Relaxed structures: W3Mo

In W3Mo, every Mo atom was replaced by Ti or Ag. Each began in the structure of W3Mo, and the atoms and the lattice relaxed within its symmetry.

W3Mo (R-3m), relaxed in PBEsol (VASP):
{"group": "R-3m", "cell": {"a": 8.911, "c": 2.729}, "sites": [["Mo", "3a", 0, 0, 0], ["W", "9e", 0, 0.5, 0]]}

W3Mo (R-3m), relaxed in rSCAN (VASP):
{"group": "R-3m", "cell": {"a": 8.921, "c": 2.732}, "sites": [["Mo", "3a", 0, 0, 0], ["W", "9e", 0, 0.5, 0]]}

W3Ag (R-3m), unstable to distortion according to a learned potential, relaxed in rSCAN (VASP):
{"group": "R-3m", "cell": {"a": 9.105, "c": 2.655}, "sites": [["Ag", "3a", 0, 0, 0], ["W", "9e", 0, 0.5, 0]]}

W3Ti (R-3m), held on the lattice of W3Mo, relaxed in PBEsol (VASP):
{"group": "R-3m", "cell": {"a": 8.911, "c": 2.729}, "sites": [["Ti", "3a", 0, 0, 0], ["W", "9e", 0, 0.5, 0]]}
